InAlPSb (P2221)

The starting structure is that of AlP (F-43m), with 1/2 of the P replaced by Sb and 1/2 of the Al replaced by In in one ordered arrangement.

The geometry is from HSE06 (our DFT code, 420 eV cutoff) under symmetry constraints. Values from r2SCAN (our DFT code) and PBEsol+D3(BJ)+SOC (our DFT code) follow a separate relaxation.

Computing times, on virtual CPUs of a shared AMD EPYC server
Method | k-points | One run
HSE06 (our DFT code) | 4×4×4 | 97 s on 2 CPUs
r2SCAN (our DFT code) | 4×4×4 | 52 s on 1 CPU
PBEsol+D3(BJ)+SOC (our DFT code) | 4×4×4 | 62 s on 1 CPU
revTPSS (VASP) | 4×4×4 | not given
TASK (VASP) | 4×4×4 | not given
DD-r2SCANH (our DFT code) | 3×3×3 | 68 s on 1 CPU
One run is the wall time to compute the 8-atom cell from scratch, at fixed geometry with those k-points, plus any analysis of its bands, orbitals and charges, which differs between methods. One run of DD-r2SCANH (our DFT code) leaves out the run for its permittivity.

The formation energy's elemental references include orthorhombic P.

Property | HSE06 | r2SCAN | PBEsol+D3(BJ)+SOC
Band gap (eV) | 0.95 | 0.68 | 0.25
Formation energy (eV/atom) | −0.321 | −0.334 | −0.112
Volume per atom (Å³) | 27.17 | 27.26 | 26.11
Bulk modulus (GPa) | n/a | n/a | 64

In HSE06 the gap is direct. TASK in the program VASP disagrees on the band gap, giving 1.31 eV.

At 0 K, HSE06 finds no imaginary vibration at the zone centre.

The crystal is orthorhombic (P2221). Its primitive cell in JSON:
{"lattice_angstrom": [[6.0153, 0.0, 0.0], [0.0, 6.0228, 0.0], [0.0, 0.0, 5.9996]], "species": ["Al", "Al", "P", "P", "In", "In", "Sb", "Sb"], "fractional": [[0.0, 0.2814, 0.25], [0.0, 0.7186, 0.75], [0.2311, 0.5, 0.5], [0.7689, 0.5, 0.0], [0.5, 0.2704, 0.75], [0.5, 0.7296, 0.25], [0.2277, 0.0, 0.0], [0.7723, 0.0, 0.5]]}